Relaxed structures: Zn2V2O7

In Zn2V2O7, every V atom was replaced by P, As or Sb. Each began in the structure of Zn2V2O7, and the atoms and the lattice relaxed within its symmetry.

Zn2P2O7 (C2/c), relaxed in r2SCAN:
{"group": "C2/c", "cell": {"a": 6.78, "b": 8.258, "c": 9.124, "beta": 107.2}, "sites": [["O", "4e", 0, 0.0511, 0.75], ["O", "8f", 0.1251, 0.4905, 0.6423], ["O", "8f", 0.1735, 0.148, 0.1113], ["O", "8f", 0.2391, 0.153, 0.6162], ["P", "8f", 0.203, 0.0047, 0.7052], ["Zn", "8f", 0.028, 0.3136, 0.4835]]}

Zn2P2O7 (C2/c), relaxed in PBEsol:
{"group": "C2/c", "cell": {"a": 6.847, "b": 8.256, "c": 9.156, "beta": 107.79}, "sites": [["O", "4e", 0, 0.0557, 0.75], ["O", "8f", 0.1251, 0.4901, 0.6415], ["O", "8f", 0.1679, 0.1486, 0.1118], ["O", "8f", 0.2387, 0.1536, 0.6165], ["P", "8f", 0.2007, 0.005, 0.7055], ["Zn", "8f", 0.0318, 0.3147, 0.4805]]}

Zn2Sb2O7 (C2/c), relaxed in PBEsol:
{"group": "C2/c", "cell": {"a": 6.205, "b": 9.575, "c": 10.587, "beta": 93.66}, "sites": [["O", "4e", 0, 0.0288, 0.75], ["O", "8f", 0.0904, 0.4878, 0.6431], ["O", "8f", 0.2328, 0.1732, 0.0942], ["O", "8f", 0.2459, 0.3308, 0.4075], ["Sb", "8f", 0.2252, 0.4977, 0.8157], ["Zn", "8f", 0.003, 0.2722, 0.5108]]}

Zn2Sb2O7 (C2/c), held on the lattice of Zn2V2O7, relaxed in r2SCAN:
{"group": "C2/c", "cell": {"a": 7.467, "b": 8.263, "c": 10.098, "beta": 111.6}, "sites": [["O", "4e", 0, 0.3126, 0.25], ["O", "8f", 0.1094, 0.0495, 0.6324], ["O", "8f", 0.1667, 0.4022, 0.5584], ["O", "8f", 0.1845, 0.2721, 0.8667], ["Sb", "8f", 0.236, 0.2478, 0.6997], ["Zn", "8f", 0.1805, 0.0689, 0.98]]}

Zn2Sb2O7 (C2/c), held on the lattice of Zn2V2O7, relaxed in PBEsol:
{"group": "C2/c", "cell": {"a": 7.53, "b": 8.243, "c": 10.088, "beta": 111.41}, "sites": [["O", "4e", 0, 0.3175, 0.25], ["O", "8f", 0.1093, 0.0484, 0.6333], ["O", "8f", 0.1676, 0.4023, 0.556], ["O", "8f", 0.1844, 0.273, 0.8673], ["Sb", "8f", 0.2381, 0.2484, 0.6997], ["Zn", "8f", 0.1771, 0.0693, 0.9785]]}
